Relaxed structures: CoCu

In CoCu, every Cu atom was replaced by Pd or Ag. Each began in the structure of CoCu, and the atoms and the lattice relaxed within its symmetry.

CoAg (R-3m), spin-polarized, relaxed in PBE (VASP):
{"group": "R-3m", "cell": {"a": 2.716, "c": 13.691}, "sites": [["Ag", "3a", 0, 0, 0], ["Co", "3b", 0, 0, 0.5]]}

CoPd (R-3m), held on the lattice of CoCu, spin-polarized, relaxed in PBE (VASP):
{"group": "R-3m", "cell": {"a": 2.496, "c": 12.719}, "sites": [["Co", "3b", 0, 0, 0.5], ["Pd", "3a", 0, 0, 0]]}
